Relaxed structures: SrSe

One point defect at a time was put into SrSe: Se vacancy; Sr vacancy. The perfect cell has 32 atoms. Its lattice was held, and the atoms relaxed.

SrSe (Fm-3m), relaxed in LDA (VASP):
{"group": "Fm-3m", "cell": {"a": 6.135}, "sites": [["Se", "4b", 0, 0, 0.5], ["Sr", "4a", 0, 0, 0]]}

A neutral Se vacancy in SrSe (Fm-3m), 32-atom cell, spin-polarized, relaxed in LDA (VASP):
{"group": "Im-3m", "cell": {"a": 12.269}, "sites": [["Se", "6b", 0, 0, 0.5], ["Se", "24h", 0, 0.2495, 0.2495], ["Sr", "8c", 0.25, 0.25, 0.25], ["Sr", "12d", 0, 0.25, 0.5], ["Sr", "12e", 0, 0, 0.2505]]}

A neutral Se vacancy in SrSe (Fm-3m), 32-atom cell, spin-polarized, relaxed in r2SCAN (VASP):
{"group": "Im-3m", "cell": {"a": 12.556}, "sites": [["Se", "6b", 0, 0, 0.5], ["Se", "24h", 0, 0.2498, 0.2498], ["Sr", "8c", 0.25, 0.25, 0.25], ["Sr", "12d", 0, 0.25, 0.5], ["Sr", "12e", 0, 0, 0.2489]]}

A neutral Sr vacancy in SrSe (Fm-3m), 32-atom cell, spin-polarized, relaxed in LDA (VASP):
{"group": "Im-3m", "cell": {"a": 12.269}, "sites": [["Se", "8c", 0.25, 0.25, 0.25], ["Se", "12d", 0, 0.25, 0.5], ["Se", "12e", 0, 0, 0.2561], ["Sr", "6b", 0, 0, 0.5], ["Sr", "24h", 0, 0.2477, 0.2477]]}
